Relaxed structures: InGaBi2

The amount of Se in InGaBi2 was varied, by putting it in place of one Bi atom (next to 3 Ga and 1 In) in cells of 28, 16 and 8 atoms. In each cell the atoms and the lattice relaxed.

Se substituting for Bi (next to 3 Ga and 1 In) in InGaBi2 (R3m), 7.14% Se, relaxed in LDA (VASP):
{"group": "R3", "cell": {"a": 12.058, "c": 22.316}, "sites": [["Bi", "3a", 0, 0, 0.4774], ["Bi", "9b", 0.0433, 0.2314, 0.1431], ["Bi", "9b", 0.0522, 0.2413, 0.6509], ["Bi", "9b", 0.1404, 0.715, 0.988], ["Bi", "9b", 0.1438, 0.7134, 0.4792], ["Ga", "3a", 0, 0, 0.357], ["Ga", "9b", 0.0442, 0.2281, 0.0217], ["Ga", "9b", 0.1479, 0.7176, 0.3571], ["In", "3a", 0, 0, 0.8635], ["In", "9b", 0.045, 0.2388, 0.522], ["In", "9b", 0.14, 0.7107, 0.8598], ["Se", "3a", 0, 0, 0.9866]]}

Se substituting for Bi (next to 3 Ga and 1 In) in InGaBi2 (R3m), 12.5% Se, relaxed in LDA (VASP):
{"group": "R3m", "cell": {"a": 9.112, "c": 22.196}, "sites": [["Bi", "3a", 0, 0, 0.3802], ["Bi", "9b", 0.0017, 0.5009, 0.3792], ["Bi", "9b", 0.1669, 0.3337, 0.2035], ["Ga", "3a", 0, 0, 0.5018], ["Ga", "9b", 0.0092, 0.5046, 0.5021], ["In", "3a", 0, 0, 0.9967], ["In", "9b", 0.0012, 0.5006, 0.9987], ["Se", "3a", 0, 0, 0.8706]]}

Se substituting for Bi (next to 3 Ga and 1 In) in InGaBi2 (R3m), 25% Se, relaxed in LDA (VASP):
8
Lattice="-4.5696 0 0 2.2848 -3.9574 0 -2.2848 -1.3191 14.3734" pbc="T T T"
In -2.285 -3.957 0.077
Bi -2.285 -1.319 1.125
Ga -2.285 -1.319 3.871
Se 0 -2.638 4.35
In 0 -2.638 6.992
Bi -2.285 -3.957 8.005
Ga -2.285 -3.957 10.737
Bi -2.285 -1.319 11.556
